Relaxed structures: Cd4S2TeSe

The S and Te atoms of Cd4S2TeSe were arranged in different patterns on the sites that they share. All patterns used one cell of 16 atoms with 6 of these sites, and the atoms and the lattice relaxed.

Cd4S2TeSe (Pm), Pm order with 46% unlike pairs, relaxed in r2SCAN (VASP):
{"group": "Pm", "cell": {"a": 6.076, "b": 4.326, "c": 8.674, "beta": 90.03}, "sites": [["Cd", "1a", 0.0022, 0, 0.1445], ["Cd", "1a", 0.9802, 0, 0.6064], ["Cd", "1b", 0.48, 0.5, 0.3823], ["Cd", "1b", 0.5403, 0.5, 0.8666], ["S", "1a", 0.2509, 0, 0.3808], ["S", "1b", 0.7501, 0.5, 0.611], ["Se", "1b", 0.7479, 0.5, 0.1375], ["Te", "1a", 0.2484, 0, 0.8709]]}

Cd4S2TeSe (Pm), Pm order with 46% unlike pairs, relaxed in PBEsol (VASP):
{"group": "Pm", "cell": {"a": 6.03, "b": 4.285, "c": 8.594, "beta": 90.04}, "sites": [["Cd", "1a", 0.0026, 0, 0.1448], ["Cd", "1a", 0.9802, 0, 0.6067], ["Cd", "1b", 0.4799, 0.5, 0.3823], ["Cd", "1b", 0.5401, 0.5, 0.8661], ["S", "1a", 0.2509, 0, 0.3812], ["S", "1b", 0.7502, 0.5, 0.6108], ["Se", "1b", 0.7478, 0.5, 0.1371], ["Te", "1a", 0.2483, 0, 0.871]]}

Cd4S2TeSe (Pmm2), Pm order with 62% unlike pairs, relaxed in r2SCAN (VASP):
{"group": "Pmm2", "cell": {"a": 4.331, "b": 8.663, "c": 6.087}, "sites": [["Cd", "1a", 0, 0, 0.0025], ["Cd", "1b", 0, 0.5, 0.0399], ["Cd", "2h", 0.5, 0.2386, 0.479], ["S", "2g", 0, 0.2418, 0.2497], ["Se", "1c", 0.5, 0, 0.7505], ["Te", "1d", 0.5, 0.5, 0.7496]]}

Cd4S2TeSe (Pmm2), Pm order with 62% unlike pairs, relaxed in PBEsol (VASP):
{"group": "Pmm2", "cell": {"a": 4.29, "b": 8.581, "c": 6.042}, "sites": [["Cd", "1a", 0, 0, 0.0029], ["Cd", "1b", 0, 0.5, 0.0398], ["Cd", "2h", 0.5, 0.2388, 0.4788], ["S", "2g", 0, 0.242, 0.2498], ["Se", "1c", 0.5, 0, 0.7504], ["Te", "1d", 0.5, 0.5, 0.7497]]}

Cd4S2TeSe (P1), relaxed in PBEsol (VASP):
16
Lattice="-4.2846 0.0003 -6.0452 4.2911 -0.0019 -6.0499 0.0023 -8.577 -0.0011" pbc="T T T"
Cd 0.004 -1.073 -12.02
S 0.028 -7.514 -10.595
S 0.015 -3.207 -10.592
Cd -1.978 -7.614 -9.07
Cd 2.008 -7.431 -8.971
S 2.167 -5.299 -7.57
Se 2.159 -1.116 -7.575
Te -2.151 -5.318 -7.549
Se -2.165 -1.145 -7.548
Cd -0.004 -1.234 -6.086
Cd 0.16 -5.196 -6.045
Cd 4.151 -5.359 -5.947
Te -0.009 -7.516 -4.534
S -0.015 -3.203 -4.519
Cd 2.141 -3.139 -3.203
Cd -2.142 -3.268 -3.092

Cd4S2TeSe (Amm2), relaxed in PBEsol (VASP):
{"group": "Amm2", "cell": {"a": 8.581, "b": 8.581, "c": 12.103}, "sites": [["Cd", "2a", 0, 0, 0.5093], ["Cd", "2a", 0, 0, 0.9889], ["Cd", "2b", 0.5, 0, 0.0008], ["Cd", "2b", 0.5, 0, 0.519], ["Cd", "8f", 0.2581, 0.2337, 0.7456], ["S", "4c", 0.255, 0, 0.8757], ["S", "4e", 0.5, 0.2466, 0.1246], ["Se", "4d", 0, 0.2448, 0.1259], ["Te", "4c", 0.2548, 0, 0.3735]]}
